Computed properties of YRuIn5 (P4/mmm)

This crystal was derived from YCoIn5 (P4/mmm) by replacing Co by Ru.

Method
We optimised the atoms and lattice with plane-wave r2SCAN in VASP, keeping the symmetry. For comparison we relaxed it with PBEsol (VASP), the machine-learned potential PET-OMat-S and TM (VASP).

Computing times, on virtual CPUs of a shared Intel Xeon server
Method | k-points | One run
r2SCAN (VASP) | 9×9×5 | not given
PBEsol (VASP) | 9×9×5 | not given
rSCAN (VASP) | 9×9×5 | not given
TM (VASP) | 9×9×5 | not given
PET-OMat-S | n/a | under 1 s on 1 CPU
PBEsol+DMFT (w2dynamics) | 8×8×6 | 6.5 min on 8 CPUs
One run is the wall time to compute the 7-atom cell from scratch, at fixed geometry with those k-points, plus any analysis of its bands, orbitals and charges, which differs between methods. DMFT's k-points and times are for primitive cells, which can have fewer atoms, and one run covers its bands and all the iterations of its loop.

Optical values are for the mean permittivity over polarisations, from direct transitions, broadened by 0.1 eV or more, and lack excitons, local fields and phonons. They have a k-mesh of their own (14×14×8), which can leave them a few per cent off. Free electrons have Gaussian fillings of 0.2 eV here, and an assumed damping of 0.1 eV. In tests on known metals, the reflectance of orange or red light was typically 5 points off, but up to 30 in coloured ones such as copper and gold. In tests on known crystals, the index and extinction at 193 nm were typically 0.1 off, and at times 0.6. TM is Tao and Mo's meta-GGA, which comes from an expansion of the density matrix. The density of states is a broadened average over interpolated bands, and can be 20% or more from the value at the Fermi level itself.

Structure
The crystal is tetragonal (P4/mmm). Its primitive cell in POSCAR format:
YRuIn5
1.0
0 3.267 -3.267
0 3.267 3.267
7.5161 0 0
Ru Y In
1 1 5
Direct
0 0 0.5
0 0 0
0.5 0.5 0
0 0.5 0.3034
0 0.5 0.6966
0.5 0 0.3034
0.5 0 0.6966

Properties
Property | r2SCAN | PBEsol | PET-OMat-S | TM
Formation energy (eV/atom) | −0.401 | −0.329 | −0.291 | n/a
Volume per atom (Å³) | 22.92 | 22.31 | 23.50 | 22.34
Reflectance at 589 nm (%) | 53.6 | 54.2 | n/a | n/a
Refractive index at 589 nm | 3.63 | 3.55 | n/a | n/a
Extinction coefficient at 193 nm | 2.45 | 2.41 | n/a | n/a
Bulk modulus (GPa) | n/a | n/a | 72 | n/a
Density of states at E_F (states/eV per atom) | 0.38 | 0.39 | n/a | 0.40

It has no band gap in r2SCAN, and the states at the Fermi level are mainly Ru d and In p. Dynamical mean-field theory (PBEsol+DMFT in w2dynamics; U = 4.7 eV and J = 0.62 eV on Ru d) describes the paramagnet at 600 K. Such results depend on U and J. The paramagnet is a Fermi liquid. It has a mass enhancement of 1.1 and no large unscreened d moment.

Stability
At 0 K, PET-OMat-S finds no imaginary vibration in a supercell of 56 atoms.